Relaxed structures: YB4

In YB4, every Y atom was replaced by La, Er or Lu. Each began in the structure of YB4, and the atoms and the lattice relaxed within its symmetry.

LaB4 (P4/mbm), relaxed in r2SCAN (VASP):
{"group": "P4/mbm", "cell": {"a": 7.319, "c": 4.187}, "sites": [["B", "4e", 0, 0, 0.2063], ["B", "4h", 0.0888, 0.5888, 0.5], ["B", "8j", 0.0388, 0.8271, 0.5], ["La", "4g", 0.1834, 0.3166, 0]]}

LaB4 (P4/mbm), relaxed in LDA (VASP):
{"group": "P4/mbm", "cell": {"a": 7.222, "c": 4.13}, "sites": [["B", "4e", 0, 0, 0.206], ["B", "4h", 0.0883, 0.5883, 0.5], ["B", "8j", 0.039, 0.8264, 0.5], ["La", "4g", 0.1843, 0.3157, 0]]}

LaB4 (P4/mbm), relaxed in PBEsol (Quantum ESPRESSO):
{"group": "P4/mbm", "cell": {"a": 7.268, "c": 4.154}, "sites": [["B", "4e", 0, 0, 0.2057], ["B", "4h", 0.0882, 0.5882, 0.5], ["B", "8j", 0.0389, 0.8262, 0.5], ["La", "4g", 0.1843, 0.3157, 0]]}

LuB4 (P4/mbm), relaxed in r2SCAN (VASP):
{"group": "P4/mbm", "cell": {"a": 7.02, "c": 3.968}, "sites": [["B", "4e", 0, 0, 0.2021], ["B", "4h", 0.0867, 0.5867, 0.5], ["B", "8j", 0.0385, 0.8232, 0.5], ["Lu", "4g", 0.1796, 0.3204, 0]]}

LuB4 (P4/mbm), relaxed in LDA (VASP):
{"group": "P4/mbm", "cell": {"a": 6.937, "c": 3.908}, "sites": [["B", "4e", 0, 0, 0.2023], ["B", "4h", 0.0863, 0.5863, 0.5], ["B", "8j", 0.0387, 0.8227, 0.5], ["Lu", "4g", 0.1815, 0.3185, 0]]}

LuB4 (P4/mbm), held on the lattice of YB4, relaxed in r2SCAN (VASP):
{"group": "P4/mbm", "cell": {"a": 7.104, "c": 4.019}, "sites": [["B", "4e", 0, 0, 0.2022], ["B", "4h", 0.0869, 0.5869, 0.5], ["B", "8j", 0.0382, 0.8238, 0.5], ["Lu", "4g", 0.1795, 0.3205, 0]]}

LuB4 (P4/mbm), held on the lattice of YB4, relaxed in LDA (VASP):
{"group": "P4/mbm", "cell": {"a": 7.016, "c": 3.962}, "sites": [["B", "4e", 0, 0, 0.2024], ["B", "4h", 0.0865, 0.5865, 0.5], ["B", "8j", 0.0384, 0.8232, 0.5], ["Lu", "4g", 0.181, 0.319, 0]]}
